Relaxed structures: In2Ga3P2As3

Hydrostatic pressure was applied to In2Ga3P2As3. The atoms and the lattice relaxed at each pressure.

In2Ga3P2As3 (Imm2), relaxed in LDA (CP2K):
{"group": "Imm2", "cell": {"a": 4.015, "b": 4.036, "c": 28.667}, "sites": [["As", "2b", 0, 0.5, 0.3515], ["As", "2b", 0, 0.5, 0.5534], ["As", "2b", 0, 0.5, 0.7551], ["Ga", "2a", 0, 0, 0.3998], ["Ga", "2a", 0, 0, 0.6012], ["Ga", "2a", 0, 0, 0.8029], ["In", "2a", 0, 0, 0.1986], ["In", "2a", 0, 0, 0.9971], ["P", "2b", 0, 0.5, 0.146], ["P", "2b", 0, 0.5, 0.9444]]}

In2Ga3P2As3 (Imm2), at 1 GPa, relaxed in PBEsol (VASP):
{"group": "Imm2", "cell": {"a": 4.023, "b": 4.044, "c": 28.72}, "sites": [["As", "2b", 0, 0.5, 0.3515], ["As", "2b", 0, 0.5, 0.5535], ["As", "2b", 0, 0.5, 0.7551], ["Ga", "2a", 0, 0, 0.3998], ["Ga", "2a", 0, 0, 0.6013], ["Ga", "2a", 0, 0, 0.8029], ["In", "2a", 0, 0, 0.1985], ["In", "2a", 0, 0, 0.997], ["P", "2b", 0, 0.5, 0.1459], ["P", "2b", 0, 0.5, 0.9444]]}

In2Ga3P2As3 (Imm2), at 1 GPa, relaxed in LDA (CP2K):
{"group": "Imm2", "cell": {"a": 3.997, "b": 4.017, "c": 28.544}, "sites": [["As", "2a", 0, 0, 0.3515], ["As", "2a", 0, 0, 0.5535], ["As", "2a", 0, 0, 0.7551], ["Ga", "2b", 0, 0.5, 0.3998], ["Ga", "2b", 0, 0.5, 0.6012], ["Ga", "2b", 0, 0.5, 0.8029], ["In", "2b", 0, 0.5, 0.1986], ["In", "2b", 0, 0.5, 0.997], ["P", "2a", 0, 0, 0.146], ["P", "2a", 0, 0, 0.9444]]}

In2Ga3P2As3 (Imm2), at 2 GPa, relaxed in PBEsol (VASP):
{"group": "Imm2", "cell": {"a": 4.005, "b": 4.026, "c": 28.599}, "sites": [["As", "2b", 0, 0.5, 0.3515], ["As", "2b", 0, 0.5, 0.5535], ["As", "2b", 0, 0.5, 0.7552], ["Ga", "2a", 0, 0, 0.3998], ["Ga", "2a", 0, 0, 0.6013], ["Ga", "2a", 0, 0, 0.8029], ["In", "2a", 0, 0, 0.1985], ["In", "2a", 0, 0, 0.997], ["P", "2b", 0, 0.5, 0.1459], ["P", "2b", 0, 0.5, 0.9444]]}

In2Ga3P2As3 (Imm2), at 2 GPa, relaxed in LDA (CP2K):
{"group": "Imm2", "cell": {"a": 3.98, "b": 4.0, "c": 28.429}, "sites": [["As", "2a", 0, 0, 0.3515], ["As", "2a", 0, 0, 0.5535], ["As", "2a", 0, 0, 0.7552], ["Ga", "2b", 0, 0.5, 0.3997], ["Ga", "2b", 0, 0.5, 0.6012], ["Ga", "2b", 0, 0.5, 0.8029], ["In", "2b", 0, 0.5, 0.1986], ["In", "2b", 0, 0.5, 0.997], ["P", "2a", 0, 0, 0.1459], ["P", "2a", 0, 0, 0.9443]]}

In2Ga3P2As3 (Imm2), at 4 GPa, relaxed in PBEsol (VASP):
{"group": "Imm2", "cell": {"a": 3.971, "b": 3.993, "c": 28.377}, "sites": [["As", "2b", 0, 0.5, 0.3515], ["As", "2b", 0, 0.5, 0.5536], ["As", "2b", 0, 0.5, 0.7553], ["Ga", "2a", 0, 0, 0.3998], ["Ga", "2a", 0, 0, 0.6013], ["Ga", "2a", 0, 0, 0.803], ["In", "2a", 0, 0, 0.1985], ["In", "2a", 0, 0, 0.9969], ["P", "2b", 0, 0.5, 0.1459], ["P", "2b", 0, 0.5, 0.9443]]}

In2Ga3P2As3 (Imm2), at 4 GPa, relaxed in LDA (CP2K):
{"group": "Imm2", "cell": {"a": 3.947, "b": 3.969, "c": 28.22}, "sites": [["As", "2b", 0, 0.5, 0.3515], ["As", "2b", 0, 0.5, 0.5535], ["As", "2b", 0, 0.5, 0.7553], ["Ga", "2a", 0, 0, 0.3997], ["Ga", "2a", 0, 0, 0.6013], ["Ga", "2a", 0, 0, 0.803], ["In", "2a", 0, 0, 0.1986], ["In", "2a", 0, 0, 0.997], ["P", "2b", 0, 0.5, 0.1459], ["P", "2b", 0, 0.5, 0.9443]]}
